Computed properties of CsSe3 (P-1)

CsSe3 was built from CsS3 (P-1) by replacing S by Se.

Structure relaxed by PBEsol in the program VASP. Also run on that structure: the hybrid HSE06 (VASP) and the hybrid r2SCANh (VASP). Relaxed separately: r2SCAN (VASP).

Computing times, on virtual CPUs of a shared Intel Xeon server
Method | k-points | One run
PBEsol (VASP) | 6×3×3 | 3.7 min on 8 CPUs
r2SCAN (VASP) | 6×3×3 | 3 min on 16 CPUs
r2SCANh (VASP) | 3×2×2 | 5.2 min on 16 CPUs
HSE06 (VASP) | 3×2×2 | 6.1 min on 16 CPUs
One run is the wall time to compute the 16-atom cell from scratch, at fixed geometry with those k-points, plus any analysis of its bands, orbitals and charges, which differs between methods.

r2SCANh is a global hybrid on r2SCAN.

data_CsSe3
_symmetry_space_group_name_H-M 'P-1'
_symmetry_Int_Tables_number 2
_cell_length_a 4.69
_cell_length_b 9.776
_cell_length_c 11.871
_cell_angle_alpha 88.94
_cell_angle_beta 84.35
_cell_angle_gamma 89.83
loop_
_atom_site_label
_atom_site_fract_x
_atom_site_fract_y
_atom_site_fract_z
Se1 0.1446 0.0076 0.7127
Se2 0.3288 0.2192 0.1341
Se3 0.6544 0.0294 0.1121
Se4 0.5873 0.4131 0.1799
Se5 0.4606 0.3692 0.656
Se6 0.4789 0.136 0.5939
Cs1 0.0381 0.3332 0.4106
Cs2 0.1243 0.6929 0.1121

Band gap (eV): PBEsol gives 0.76, HSE06 gives 1.55, r2SCAN gives 1.21, r2SCANh gives 1.51
Formation energy (eV/atom): PBEsol gives −0.531, r2SCAN gives −0.653
Volume per atom (Å³): PBEsol gives 33.85, r2SCAN gives 36.46
Harmonic-mean electron mass (m_e): PBEsol gives 0.927
Harmonic-mean hole mass (m_e): PBEsol gives 1.73

In PBEsol the gap is indirect; the valence edge is mainly Se p; the conduction edge is mainly Se p. EV93 in the program VASP disagrees on the harmonic-mean hole mass, giving 2.22 m_e. The machine-learned potential PET-OMat-S has no result, as it relaxes the parent to another structure.